Relaxed structures: MoN

One point defect at a time was put into MoN: N vacancy (site 2 of 2); N interstitial; O interstitial. The perfect cell has 32 atoms. Its lattice was held, and the atoms relaxed.

A neutral O interstitial in MoN (P63mc), 32-atom cell, relaxed in PBEsol:
{"group": "P3m1", "cell": {"a": 5.678, "c": 11.255}, "sites": [["Mo", "1a", 0, 0, 0.2412], ["Mo", "1a", 0, 0, 0.4972], ["Mo", "1a", 0, 0, 0.7442], ["Mo", "1a", 0, 0, 0.9812], ["Mo", "3d", 0.0193, 0.5096, 0.7473], ["Mo", "3d", 0.5085, 0.017, 0.9965], ["Mo", "3d", 0.5089, 0.0179, 0.5024], ["Mo", "3d", 0.5111, 0.0222, 0.255], ["N", "1b", "1/3", "2/3", 0.3979], ["N", "1b", "1/3", "2/3", 0.8793], ["N", "1c", "2/3", "1/3", 0.1262], ["N", "1c", "2/3", "1/3", 0.6342], ["N", "3d", 0.1475, 0.295, 0.0992], ["N", "3d", 0.1662, 0.3324, 0.6188], ["N", "3d", 0.3355, 0.1677, 0.3709], ["N", "3d", 0.3408, 0.1704, 0.8626], ["O", "1b", "1/3", "2/3", 0.1928]]}
